Crystal record: Sc3CoB2C2 (Imm2)

The starting structure is that of Sc3CoC4 (Immm), with 1/2 of the C replaced by B in one ordered arrangement.

We optimised the atoms and lattice with plane-wave PBEsol in VASP, keeping the symmetry. For comparison we relaxed it with the machine-learned potential PET-OMat-S.

Computing times, on virtual CPUs of a shared server
Method | k-points | One run
PBEsol (VASP) | 11×11×11 | 3.3 min on 4 CPUs
PET-OMat-S | n/a | under 1 s on 1 CPU
One run is the wall time to compute the 8-atom cell from scratch, at fixed geometry with those k-points, plus any analysis of its bands, orbitals and charges, which differs between methods.

The density of states is a broadened average over interpolated bands, and can be 20% or more from the value at the Fermi level itself. The properties listed below are for a state with no moment on Co. The formation energy's elemental references include diamond-cubic C. The k-mesh alone can make changes of about 3% in the density of states, so its trend here is hardly resolved.

The crystal is orthorhombic (Imm2). Its primitive cell in fractional coordinates:
a, b, c = 3.478, 4.415, 6.685 Å; α, β, γ = 109.28°, 105.08°, 90°
B 0.621 0.8042 0.242
B 0.621 0.4378 0.242
C 0.3776 0.2162 0.7553
C 0.3776 0.5391 0.7553
Sc 0.9977 0.4977 0.9955
Sc 0.1927 0.1927 0.3855
Sc 0.8156 0.8156 0.6312
Co 0.4967 0.9967 0.9934

Method | Formation energy (eV/atom) | Volume per atom (Å³) | Bulk modulus (GPa) | Density of states at E_F (states/eV per atom)
PBEsol | −0.390 | 11.64 | n/a | 0.65
PET-OMat-S | −0.406 | 11.95 | 154 | n/a

It has no band gap in PBEsol, and the states at the Fermi level are mainly Sc d and Co d.

At 0 K, PET-OMat-S finds no imaginary vibration in a supercell of 64 atoms.